Relaxed structures: ZrF4

In ZrF4, one Zr atom in 8 was replaced by Sb or Hf. All runs used one cell of 40 atoms, in which the atoms and the lattice relaxed.

ZrF4 (I41/amd), relaxed in HSE06:
{"group": "I4_1/amd", "origin": 2, "cell": {"a": 6.523, "c": 5.782}, "sites": [["F", "16h", 0, 0.0604, 0.1869], ["Zr", "4a", 0, 0.25, 0.875]]}

ZrF4 (I41/amd), relaxed in PBEsol:
{"group": "I4_1/amd", "origin": 2, "cell": {"a": 6.504, "c": 5.726}, "sites": [["F", "16h", 0, 0.0613, 0.1896], ["Zr", "4a", 0, 0.25, 0.875]]}

ZrF4 (I41/amd), relaxed in r2SCAN:
{"group": "I4_1/amd", "origin": 2, "cell": {"a": 6.532, "c": 5.677}, "sites": [["F", "16h", 0, 0.0602, 0.1921], ["Zr", "4a", 0, 0.25, 0.875]]}

Sb substituting for Zr in ZrF4 (I41/amd), 1 in 8, spin-polarized, relaxed in HSE06:
{"group": "I-42m", "cell": {"a": 9.236, "c": 11.642}, "sites": [["F", "8i", 0.0937, 0.0937, 0.8444], ["F", "8i", 0.0979, 0.0979, 0.3397], ["F", "8i", 0.1554, 0.1554, 0.0296], ["F", "8i", 0.156, 0.156, 0.5295], ["F", "16j", 0.0943, 0.4043, 0.9046], ["F", "16j", 0.1522, 0.3423, 0.7184], ["Sb", "2b", 0, 0, 0.5], ["Zr", "2a", 0, 0, 0], ["Zr", "4d", 0, 0.5, 0.25], ["Zr", "8i", 0.2487, 0.2487, 0.8727]]}

Sb substituting for Zr in ZrF4 (I41/amd), 1 in 8, spin-polarized, relaxed in PBEsol:
{"group": "I-42m", "cell": {"a": 9.216, "c": 11.529}, "sites": [["F", "8i", 0.0931, 0.0931, 0.8431], ["F", "8i", 0.0975, 0.0975, 0.338], ["F", "8i", 0.1557, 0.1557, 0.031], ["F", "8i", 0.1578, 0.1578, 0.5306], ["F", "16j", 0.0936, 0.4045, 0.9058], ["F", "16j", 0.1526, 0.3418, 0.7171], ["Sb", "2b", 0, 0, 0.5], ["Zr", "2a", 0, 0, 0], ["Zr", "4d", 0, 0.5, 0.25], ["Zr", "8i", 0.2485, 0.2485, 0.8727]]}

Sb substituting for Zr in ZrF4 (I41/amd), 1 in 8, spin-polarized, relaxed in r2SCAN:
{"group": "I-42m", "cell": {"a": 9.25, "c": 11.418}, "sites": [["F", "8i", 0.0938, 0.0938, 0.8419], ["F", "8i", 0.0977, 0.0977, 0.3372], ["F", "8i", 0.1553, 0.1553, 0.0324], ["F", "8i", 0.1562, 0.1562, 0.5322], ["F", "16j", 0.0943, 0.4042, 0.9073], ["F", "16j", 0.1524, 0.3426, 0.7159], ["Sb", "2b", 0, 0, 0.5], ["Zr", "2a", 0, 0, 0], ["Zr", "4d", 0, 0.5, 0.25], ["Zr", "8i", 0.2488, 0.2488, 0.873]]}

Hf substituting for Zr in ZrF4 (I41/amd), 1 in 8, relaxed in HSE06:
{"group": "I-42m", "cell": {"a": 9.222, "c": 11.561}, "sites": [["F", "8i", 0.0944, 0.0944, 0.3447], ["F", "8i", 0.0949, 0.0949, 0.8441], ["F", "8i", 0.1549, 0.1549, 0.5312], ["F", "8i", 0.1552, 0.1552, 0.031], ["F", "16j", 0.0947, 0.4052, 0.4061], ["F", "16j", 0.1548, 0.3444, 0.2192], ["Hf", "2b", 0, 0, 0.5], ["Zr", "2a", 0, 0, 0], ["Zr", "4d", 0, 0.5, 0.25], ["Zr", "8i", 0.2498, 0.2498, 0.3753]]}

Hf substituting for Zr in ZrF4 (I41/amd), 1 in 8, relaxed in PBEsol:
{"group": "I-42m", "cell": {"a": 9.194, "c": 11.446}, "sites": [["F", "8i", 0.0938, 0.0938, 0.3435], ["F", "8i", 0.0945, 0.0945, 0.8427], ["F", "8i", 0.1551, 0.1551, 0.5327], ["F", "8i", 0.1558, 0.1558, 0.0324], ["F", "16j", 0.0942, 0.4056, 0.4075], ["F", "16j", 0.1553, 0.3438, 0.2178], ["Hf", "2b", 0, 0, 0.5], ["Zr", "2a", 0, 0, 0], ["Zr", "4d", 0, 0.5, 0.25], ["Zr", "8i", 0.2498, 0.2498, 0.3753]]}

Hf substituting for Zr in ZrF4 (I41/amd), 1 in 8, relaxed in r2SCAN:
{"group": "I-42m", "cell": {"a": 9.231, "c": 11.346}, "sites": [["F", "8i", 0.0942, 0.0942, 0.3425], ["F", "8i", 0.0951, 0.0951, 0.8415], ["F", "8i", 0.1544, 0.1544, 0.534], ["F", "8i", 0.1553, 0.1553, 0.0337], ["F", "16j", 0.0947, 0.4051, 0.4088], ["F", "16j", 0.1546, 0.3442, 0.2166], ["Hf", "2b", 0, 0, 0.5], ["Zr", "2a", 0, 0, 0], ["Zr", "4d", 0, 0.5, 0.25], ["Zr", "8i", 0.2496, 0.2496, 0.3754]]}
